Relaxed structures: InGaSe2

Sheets with different numbers of (0001) layers were taken from layered InGaSe2, stacked as in the bulk. Indices refer to the conventional cell of the ordered crystal (R3m). Each sheet stands free in vacuum, and its atoms and in-plane lattice relaxed.

InGaSe2 (R3m), relaxed in PBEsol+D3(BJ) (GPAW):
{"group": "R3m", "cell": {"a": 3.827, "c": 23.64}, "sites": [["Ga", "3a", 0, 0, 0.0572], ["In", "3a", 0, 0, 0.948], ["Se", "3a", 0, 0, 0.5569], ["Se", "3a", 0, 0, 0.7719]]}

A sheet of InGaSe2 (R3m), 1 layer, relaxed in r2SCAN+D3(BJ) (our DFT code):
4
Lattice="3.8777 0 0 -1.9389 3.3582 0 0 0 18.1484" pbc="T T F"
Se 1.939 1.119 6.541
In 0 0 7.884
Ga 0 0 10.498
Se 1.939 1.119 11.609

A sheet of InGaSe2 (R3m), 1 layer, relaxed in rVV10 (our DFT code):
4
Lattice="3.9592 0 0 -1.9796 3.4287 0 0 0 18.1484" pbc="T T F"
Se 1.98 1.143 6.493
In 0 0 7.859
Ga 0 0 10.52
Se 1.98 1.143 11.66

A sheet of InGaSe2 (R3m), 1 layer, relaxed in PBEsol+D3(BJ) (GPAW):
4
Lattice="3.822 0 0 -1.911 3.31 0 0 0 18.1484" pbc="T T F"
Se 1.911 1.103 6.527
In 0 0 7.895
Ga 0 0 10.48
Se 1.911 1.103 11.63

A sheet of InGaSe2 (R3m), 2 layers, relaxed in r2SCAN+D3(BJ) (our DFT code):
8
Lattice="3.8792 0 0 -1.9396 3.3595 0 0 0 26.3296" pbc="T T F"
Se 1.94 1.12 6.499
In 0 0 7.841
Ga 0 0 10.454
Se 1.94 1.12 11.561
Se 0 2.24 14.769
In 1.94 1.12 16.109
Ga 1.94 1.12 18.723
Se 0 2.24 19.833

A sheet of InGaSe2 (R3m), 2 layers, relaxed in rVV10 (our DFT code):
8
Lattice="3.9673 0 0 -1.9836 3.4358 0 0 0 26.3296" pbc="T T F"
Se 1.984 1.145 6.48
In 0 0 7.841
Ga 0 0 10.503
Se 1.984 1.145 11.639
Se 0 2.291 14.694
In 1.984 1.145 16.057
Ga 1.984 1.145 18.719
Se 0 2.291 19.854

A sheet of InGaSe2 (R3m), 2 layers, relaxed in PBEsol+D3(BJ) (GPAW):
8
Lattice="3.8246 0 0 -1.9123 3.3122 0 0 0 26.3296" pbc="T T F"
Se 1.912 1.104 6.663
In 0 0 8.029
Ga 0 0 10.611
Se 1.912 1.104 11.755
Se 0 2.208 14.581
In 1.912 1.104 15.945
Ga 1.912 1.104 18.529
Se 0 2.208 19.676

A sheet of InGaSe2 (R3m), 4 layers, relaxed in r2SCAN+D3(BJ) (our DFT code):
16
Lattice="3.8804 0 0 -1.9402 3.3605 0 0 0 42.692" pbc="T T F"
Se 1.94 1.12 6.423
In 0 0 7.764
Ga 0 0 10.377
Se 1.94 1.12 11.484
Se 0 2.24 14.687
In 1.94 1.12 16.026
Ga 1.94 1.12 18.639
Se 0 2.24 19.744
Se 0 0 22.949
In 0 2.24 24.288
Ga 0 2.24 26.9
Se 0 0 28.006
Se 1.94 1.12 31.209
In 0 0 32.548
Ga 0 0 35.162
Se 1.94 1.12 36.271

A sheet of InGaSe2 (R3m), 4 layers, relaxed in rVV10 (our DFT code):
16
Lattice="3.9744 0 0 -1.9872 3.442 0 0 0 42.692" pbc="T T F"
Se 1.987 1.147 6.519
In 0 0 7.876
Ga 0 0 10.537
Se 1.987 1.147 11.669
Se 0 2.295 14.693
In 1.987 1.147 16.051
Ga 1.987 1.147 18.71
Se 0 2.295 19.837
Se 0 0 22.858
In 0 2.295 24.216
Ga 0 2.295 26.875
Se 0 0 28.002
Se 1.987 1.147 31.025
In 0 0 32.385
Ga 0 0 35.047
Se 1.987 1.147 36.176

A sheet of InGaSe2 (R3m), 4 layers, relaxed in PBEsol+D3(BJ) (GPAW):
16
Lattice="3.8266 0 0 -1.9133 3.3139 0 0 0 42.692" pbc="T T F"
Se 1.913 1.105 6.95
In 0 0 8.315
Ga 0 0 10.897
Se 1.913 1.105 12.04
Se 0 2.209 14.857
In 1.913 1.105 16.22
Ga 1.913 1.105 18.801
Se 0 2.209 19.941
Se 0 0 22.755
In 0 2.209 24.118
Ga 0 2.209 26.699
Se 0 0 27.839
Se 1.913 1.105 30.659
In 0 0 32.023
Ga 0 0 34.607
Se 1.913 1.105 35.754
